Relaxed structures: Fe2Pt3Ni

Shear strain was applied to Fe2Pt3Ni between [001] and [010]. The strain is the decrease of the right angle between them, in hundredths of a radian. Indices refer to the conventional cell of the ordered crystal (P2/m). On the tetragonal axes of the simpler crystal in which Fe and Ni aren't told apart, [001] is of the type <201> and [010] is of the type <100>. Only the atoms relaxed in the strained cells.

Fe2Pt3Ni (P2/m), +1.5% shear strain between [001] and [010], spin-polarized, relaxed in PBE (VASP):
{"group": "P-1", "cell": {"a": 2.726, "b": 4.617, "c": 6.594, "alpha": 88.15, "beta": 89.14, "gamma": 89.97}, "sites": [["Fe", "2i", 0.0001, 0.3249, 0.3329], ["Ni", "1a", 0, 0, 0], ["Pt", "1e", 0.5, 0.5, 0], ["Pt", "2i", 0.4992, 0.1726, 0.6657]]}

Fe2Pt3Ni (P2/m), +3% shear strain between [001] and [010], spin-polarized, relaxed in PBE (VASP):
{"group": "P-1", "cell": {"a": 2.727, "b": 4.617, "c": 6.594, "alpha": 88.15, "beta": 88.28, "gamma": 89.94}, "sites": [["Fe", "2i", 0, 0.3248, 0.3329], ["Ni", "1a", 0, 0, 0], ["Pt", "1e", 0.5, 0.5, 0], ["Pt", "2i", 0.4985, 0.1727, 0.6657]]}

Fe2Pt3Ni (P2/m), +4.5% shear strain between [001] and [010], spin-polarized, relaxed in PBE (VASP):
{"group": "P-1", "cell": {"a": 2.727, "b": 4.617, "c": 6.595, "alpha": 88.15, "beta": 87.42, "gamma": 89.92}, "sites": [["Fe", "2i", 0.0002, 0.3245, 0.3327], ["Ni", "1a", 0, 0, 0], ["Pt", "1e", 0.5, 0.5, 0], ["Pt", "2i", 0.4976, 0.1729, 0.6656]]}
